Trigonal CaMnSi2O6 from first principles

CaMnSi2O6 was built from CaMnC2O6 (R-3) by replacing C by Si.

How was it computed?
We optimised the atoms and lattice with plane-wave HSE06 in our DFT code, keeping the symmetry. We then ran G0W0@r2SCAN (VASP) on the result. For comparison we relaxed it with r2SCAN (our DFT code).

Computing times, on virtual CPUs of a shared AMD EPYC server
Method | k-points | One run
HSE06 (our DFT code) | 3×3×3 | 39 s on 1 CPU
r2SCAN (our DFT code) | 7×7×7 | 75 s on 1 CPU
r2SCAN+rVV10 (our DFT code) | 7×7×7 | 41 s on 1 CPU
DD-RSH-CAM (our DFT code) | 4×4×4 | 65 s on 2 CPUs
G0W0@r2SCAN (VASP) | 4×4×4 | not given
G0W0+BSE (VASP) | 6×6×6 | not given
PBEsol+DMFT (w2dynamics) | 8×8×8 | not given
One run is the wall time to compute the 10-atom cell from scratch, at fixed geometry with those k-points, plus any analysis of its bands, orbitals and charges, which differs between methods. One run of DD-RSH-CAM (our DFT code) leaves out the run for its permittivity. Semilocal runs correct the energies, forces and stresses of HSE06 (our DFT code) for a coarse k-mesh, and a single run's time leaves them out. The time of a method with +BSE in its name includes its semilocal bands and screening, but not the run whose gap it borrows. DMFT's k-points and times are for primitive cells, which can have fewer atoms, and one run covers its bands and all the iterations of its loop.

The G0W0@r2SCAN gap is rough, as its basis and k-mesh aren't fully converged. The formation energy's elemental references include antiferromagnetic fcc Mn. The HSE06 k-mesh is coarse, which can put its gap about 0.05 eV off. Bulk CaMnSi2O6 was computed with parallel spins. At its relaxed geometry under PBEsol, the lower of two antiparallel starts ends within 15 meV per magnetic atom, so the true order is left open.

Where are the atoms?
The crystal is trigonal (R-3). Its primitive cell in POSCAR format:
CaMnSi2O6
1.0
2.6303 1.5186 5.3404
-2.6303 1.5186 5.3404
0 -3.0372 5.3404
Si O Ca Mn
2 6 1 1
Direct
0.7584 0.7584 0.7584
0.2416 0.2416 0.2416
0.0588 0.4618 0.7443
0.9412 0.5382 0.2557
0.4618 0.7443 0.0588
0.5382 0.2557 0.9412
0.7443 0.0588 0.4618
0.2557 0.9412 0.5382
0 0 0
0.5 0.5 0.5

What does the calculation predict?
Method | Band gap (eV) | Formation energy (eV/atom) | Spin moment per atom (μB) | Volume per atom (Å³)
HSE06 | 3.46 | −2.517 | 0.50 | 12.80
G0W0@r2SCAN | 3.95 | n/a | n/a | n/a
r2SCAN | 1.78 | −2.623 | 0.50 | 12.65

The hybrid DD-RSH-CAM in our DFT code disagrees on the band gap, giving 5.94 eV. PBEsol in our DFT code disagrees on the band gap, giving 0.71 eV. evGW@r2SCAN in the program VASP has no result, as its cycles of GW didn't settle. Dynamical mean-field theory (PBEsol+DMFT in w2dynamics; U = 6.8 eV and J = 0.76 eV on Mn d; a static U of 8 eV on O p) describes the paramagnet at 600 K. Such results depend on U and J, and a gap is typically 0.6 eV off. The paramagnet is an insulator, whose gap is set by a wide band with few states. It has a gap of about 3.5 eV and unscreened d moments of up to 4.9 μB. Excitons were added by the Bethe-Salpeter equation (G0W0+BSE, in VASP), on r2SCAN bands moved rigidly to the gap of G0W0@r2SCAN. In tests, such excitons' binding energies lay 10 to 90% above those of published calculations. The ions are held still. In a polar crystal their screening weakens the real binding, at times severalfold if it is well under 1 eV. In a magnet the binding energy is rough, and excitons that flip a spin are left out. The equation's k-mesh and limited bands can put its refractive index 5% off, or 10% near the absorption edge. Too narrow a borrowed gap puts the excitons too low by as much, and an index too high. In G0W0+BSE, the lowest direct exciton's binding energy is 0.66 eV and the mean refractive index at 589 nm is 1.73. The binding energy counts from the smallest direct gap, and that exciton is dark or weak.

What is known of its stability?
At 0 K, HSE06 finds no imaginary vibration at the zone centre.